Relaxed structures: Hf3SnSe8

Sheets with different numbers of (0001) layers were taken from layered Hf3SnSe8, stacked as in the bulk. Each sheet stands free in vacuum, and its atoms and in-plane lattice relaxed.

A sheet of Hf3SnSe8 (P-3m1), 1 layer, relaxed in PBE+D3(BJ) (GPAW):
12
Lattice="7.5296 0 0 -3.7648 6.5208 0 0 0 16.1724" pbc="T T F"
Se 5.647 1.045 6.488
Se 1.882 1.087 6.511
Se 0.036 4.368 6.488
Se 3.728 4.368 6.488
Hf 0 0 8.086
Hf 3.765 0 8.086
Sn -1.882 3.26 8.086
Hf 1.882 3.26 8.086
Se 0.036 2.153 9.685
Se 3.728 2.153 9.685
Se 1.882 5.434 9.661
Se -1.882 5.476 9.685

A sheet of Hf3SnSe8 (P-3m1), 2 layers, relaxed in PBE+D3(BJ) (GPAW):
24
Lattice="7.52 0 0 -3.76 6.5126 0 0 0 22.233" pbc="T T F"
Se 5.64 1.032 6.443
Se 0.047 4.369 6.443
Se 3.713 4.369 6.443
Se 1.88 1.085 6.473
Sn -1.88 3.256 8.015
Hf 0.004 0.002 8.056
Hf 3.756 0.002 8.056
Hf 1.88 3.252 8.056
Se 0.029 2.154 9.638
Se 3.731 2.154 9.638
Se 1.88 5.427 9.633
Se -1.88 5.46 9.638
Se 1.88 1.085 12.6
Se 5.64 1.052 12.595
Se 0.029 4.358 12.595
Se 3.731 4.358 12.595
Sn -1.88 3.256 14.218
Hf 1.88 3.26 14.177
Hf 0.004 6.51 14.177
Hf 3.756 6.51 14.177
Se 0.047 2.144 15.79
Se 3.713 2.144 15.79
Se 1.88 5.427 15.76
Se -1.88 5.481 15.79
